Sr2CaSe3 (Cmcm)

Sr2CaSe3 was derived from BaSe (P63/mmc) by replacing Ba by Ca, then replacing 66.7% of the Ca by Sr in an ordered pattern.

VASP relaxed the cell in HSE06, with PBE PAW potentials (Ca_sv, Se, Sr_sv), a 450 eV cutoff, Gaussian smearing of 0.02 eV, 25% exact exchange screened at 0.2 1/Å, and energies, forces and stresses corrected to twice the k-points along each axis by r2SCAN's change. A copy was also relaxed with r2SCAN (VASP).

Computing times, on virtual CPUs of a shared Intel Xeon server
Method | k-points | One run
HSE06 (VASP) | 2×2×2 | not given
r2SCAN (VASP) | 5×5×4 | not given
GLLB-SC (GPAW) | 5×5×4 | 9.4 min on 2 CPUs
v2-sregTM (VASP) | 5×5×4 | not given
r2SCAN0 (VASP) | 3×3×2 | not given
One run is the wall time to compute the 12-atom cell from scratch, at fixed geometry with those k-points, plus any analysis of its bands, orbitals and charges, which differs between methods. Semilocal runs correct the energies, forces and stresses of HSE06 (VASP) for a coarse k-mesh, and a single run's time leaves them out.

The HSE06 k-mesh is coarse, which can put its gap about 0.05 eV off.

Property | Method and value
Band gap (eV) | HSE06 gives 2.63, r2SCAN gives 2.14
Formation energy (eV/atom) | HSE06 gives −2.112, r2SCAN gives −2.214
Volume per atom (Å³) | HSE06 gives 29.51, r2SCAN gives 29.59

In HSE06 the gap is indirect; the valence edge is mainly Se p; the conduction edge is mainly Sr d and Ca d. GLLB-SC in the program GPAW disagrees on the band gap, giving 3.77 eV. r2SCAN0 typically makes a semiconductor's gap 0.7 eV too wide. The hybrid r2SCAN0 in the program VASP disagrees on the band gap, giving 3.56 eV.

At 0 K, the machine-learned potential MACE-MPA-0 finds no imaginary vibration at the zone centre. Its HSE06 energy of mixing from CaSe and SrSe in the P63/mmc structure is +10 meV/atom.

The crystal is orthorhombic (Cmcm). Its primitive cell in extended XYZ format, in Å:
12
Lattice="6.3712 -3.6793 0 -6.3704 -3.678 0 0 0 -7.5548" pbc="T T T"
Se 0.046 -0.08 0
Se -2.123 -3.678 0
Se 2.078 -3.599 0
Se 0.046 -0.08 -3.777
Se -2.123 -3.678 -3.777
Se 2.078 -3.599 -3.777
Sr -0.002 -4.916 -5.666
Sr 4.236 -4.902 -5.666
Sr 2.127 -6.12 -1.889
Sr -2.112 -6.134 -1.889
Ca 2.119 -1.229 -5.666
Ca 0.005 -2.45 -1.889